Relaxed structures: MnNi5

Films of MnNi5 with (010) faces were cut to different thicknesses. Each has the bulk's composition, and bare surfaces. The in-plane lattice was held at the bulk's, and all atoms relaxed.

The (010) surface of MnNi5 (Cmmm), 5.2 Å film, spin-polarized, relaxed in PBEsol:
6
Lattice="3.5029 0 0 0 3.4833 0 0 0 16.5415" pbc="T T F"
Ni 0 0 6.6
Ni 1.751 1.742 6.598
Ni 1.751 0 8.271
Mn 0 1.742 8.271
Ni 0 0 9.941
Ni 1.751 1.742 9.943

The (010) surface of MnNi5 (Cmmm), 5.2 Å film, spin-polarized, relaxed in r2SCAN (doubtful):
6
Lattice="3.5302 0 0 0 3.5268 0 0 0 16.5415" pbc="T T F"
Ni 0 0 6.528
Ni 1.765 1.763 6.528
Ni 1.765 0 8.271
Mn 0 1.763 8.271
Ni 0 0 10.014
Ni 1.765 1.763 10.013

The (010) surface of MnNi5 (Cmmm), 10.5 Å film, spin-polarized, relaxed in PBEsol:
12
Lattice="3.5029 0 0 0 3.4833 0 0 0 21.7786" pbc="T T F"
Ni 0 0 6.6
Ni 1.751 1.742 6.594
Ni 1.751 0 8.285
Mn 0 1.742 8.257
Ni 0 0 10.013
Ni 1.751 1.742 10.039
Ni 1.751 0 11.739
Ni 0 1.742 11.766
Mn 0 0 13.522
Ni 1.751 1.742 13.493
Ni 1.751 0 15.185
Ni 0 1.742 15.179

The (010) surface of MnNi5 (Cmmm), 10.5 Å film, spin-polarized, relaxed in r2SCAN (doubtful):
12
Lattice="3.5302 0 0 0 3.5268 0 0 0 21.7786" pbc="T T F"
Ni 0 0 6.504
Ni 1.765 1.763 6.507
Ni 1.765 0 8.23
Mn 0 1.763 8.248
Ni 0 0 10.023
Ni 1.765 1.763 10.046
Ni 1.765 0 11.732
Ni 0 1.763 11.755
Mn 0 0 13.531
Ni 1.765 1.763 13.548
Ni 1.765 0 15.271
Ni 0 1.763 15.275

The (010) surface of MnNi5 (Cmmm), 15.7 Å film, spin-polarized, relaxed in PBEsol:
18
Lattice="3.5029 0 0 0 3.4833 0 0 0 27.0156" pbc="T T F"
Ni 0 0 6.602
Ni 1.751 1.742 6.593
Ni 1.751 0 8.287
Mn 0 1.742 8.258
Ni 0 0 10.014
Ni 1.751 1.742 10.041
Ni 1.751 0 11.739
Ni 0 1.742 11.77
Mn 0 0 13.508
Ni 1.751 1.742 13.508
Ni 0 1.742 15.246
Ni 1.751 0 15.277
Ni 0 0 17.001
Ni 1.751 1.742 16.975
Ni 1.751 0 18.729
Mn 0 1.742 18.757
Ni 0 0 20.414
Ni 1.751 1.742 20.422

The (010) surface of MnNi5 (Cmmm), 15.7 Å film, spin-polarized, relaxed in r2SCAN (doubtful):
18
Lattice="3.5302 0 0 0 3.5268 0 0 0 27.0156" pbc="T T F"
Ni 0 0 6.491
Ni 1.765 1.763 6.495
Ni 1.765 0 8.213
Mn 0 1.763 8.231
Ni 0 0 10.002
Ni 1.765 1.763 10.025
Ni 1.765 0 11.712
Ni 0 1.763 11.735
Mn 0 0 13.508
Ni 1.765 1.763 13.508
Ni 1.765 0 15.303
Ni 0 1.763 15.28
Ni 0 0 17.014
Ni 1.765 1.763 16.991
Ni 1.765 0 18.802
Mn 0 1.763 18.785
Ni 0 0 20.524
Ni 1.765 1.763 20.521

The (010) surface of MnNi5 (Cmmm), 20.9 Å film, spin-polarized, relaxed in PBEsol:
24
Lattice="3.5029 0 0 0 3.4833 0 0 0 32.2526" pbc="T T F"
Ni 0 0 6.604
Ni 1.751 1.742 6.595
Ni 1.751 0 8.288
Mn 0 1.742 8.261
Ni 0 0 10.015
Ni 1.751 1.742 10.042
Ni 1.751 0 11.739
Ni 0 1.742 11.77
Mn 0 0 13.508
Ni 1.751 1.742 13.509
Ni 0 1.742 15.247
Ni 1.751 0 15.279
Ni 0 0 17.006
Ni 1.751 1.742 16.974
Ni 1.751 0 18.743
Mn 0 1.742 18.744
Ni 0 0 20.483
Ni 1.751 1.742 20.513
Ni 1.751 0 22.211
Ni 0 1.742 22.237
Mn 0 0 23.992
Ni 1.751 1.742 23.964
Ni 0 1.742 25.649
Ni 1.751 0 25.657

The (010) surface of MnNi5 (Cmmm), 20.9 Å film, spin-polarized, relaxed in r2SCAN:
24
Lattice="3.5302 0 0 0 3.5268 0 0 0 32.2526" pbc="T T F"
Ni 0 0 6.457
Ni 1.765 1.763 6.46
Ni 1.765 0 8.182
Mn 0 1.763 8.2
Ni 0 0 9.974
Ni 1.765 1.763 9.997
Ni 1.765 0 11.685
Ni 0 1.763 11.708
Mn 0 0 13.484
Ni 1.765 1.763 13.484
Ni 1.765 0 15.28
Ni 0 1.763 15.258
Ni 0 0 16.995
Ni 1.765 1.763 16.972
Ni 1.765 0 18.769
Mn 0 1.763 18.769
Ni 0 0 20.545
Ni 1.765 1.763 20.568
Ni 1.765 0 22.256
Ni 0 1.763 22.278
Mn 0 0 24.053
Ni 1.765 1.763 24.071
Ni 1.765 0 25.792
Ni 0 1.763 25.795
